Crystal record: MgSc2CSn (P4/mmm)

This crystal was modelled from MgSc2CSb (P4/mmm) by replacing Sb by Sn.

Method
The geometry is from r2SCAN (our DFT code, 500 eV cutoff) under symmetry constraints. Values from the hybrid HSE06 (our DFT code) follow a separate relaxation.

Computing times, on virtual CPUs of a shared AMD EPYC server
Method | k-points | One run
r2SCAN (our DFT code) | 8×8×9 | 32 s on 1 CPU
SCAN (GPAW) | 8×8×9 | not given
HSE06 (our DFT code) | 7×7×7 | 50 s on 2 CPUs
One run is the wall time to compute the 5-atom cell from scratch, at fixed geometry with those k-points, plus any analysis of its bands, orbitals and charges, which differs between methods.

The formation energy's elemental references include diamond-cubic C. The plasma energy is the unscreened one, from the bands' slopes on the Fermi surface, which was sampled on a fine grid of its own, and not on the k-mesh. It is not the plasmon's energy, which is shifted by transitions between bands. Among metals that have been measured, Drude fits to optical data mostly come within 10% of such values for simple and noble metals. They are up to about 40% lower for transition metals and their compounds, and lower still for strongly correlated ones. The mean over directions is a root mean square. The product ρλ of resistivity and mean free path follows from the Fermi surface alone, which was sampled on a fine grid of its own, and not on the k-mesh. It assumes one mean free path λ for all electrons, and gives neither ρ nor λ by itself. The smaller it is, the less resistivity a thin film's or wire's surfaces add. As a guide to real films it is rough: among metals that have been measured, fits to resistivity against thickness match it for some, and are larger for most, at times tenfold. The mean over directions is a harmonic one. HSE06 tends to make a metal's bands too wide and its moments too large, so a GGA is often nearer to measurement.

Structure
The crystal is tetragonal (P4/mmm). Its primitive cell in extended XYZ format, in Å:
5
Lattice="4.5463 0 0 0 4.5463 0 0 0 4.3739" pbc="T T T"
C 0 0 2.187
Mg 0 0 0
Sc 0 2.273 2.187
Sc 2.273 0 2.187
Sn 2.273 2.273 0

Properties
Property | Method and value
Formation energy (eV/atom) | r2SCAN gives −0.712, HSE06 gives −0.687
Volume per atom (Å³) | r2SCAN gives 18.08, HSE06 gives 18.02
Drude plasma energy (mean over directions), in eV | r2SCAN gives 2.00
Resistivity times mean free path, ρλ (mean over directions), in 10⁻¹⁶ Ω m² | r2SCAN gives 67.5

It has no band gap in r2SCAN, and the states at the Fermi level are mainly Sc d. It has none in HSE06 either.

Stability
At 0 K, r2SCAN finds no imaginary vibration in a supercell of 135 atoms.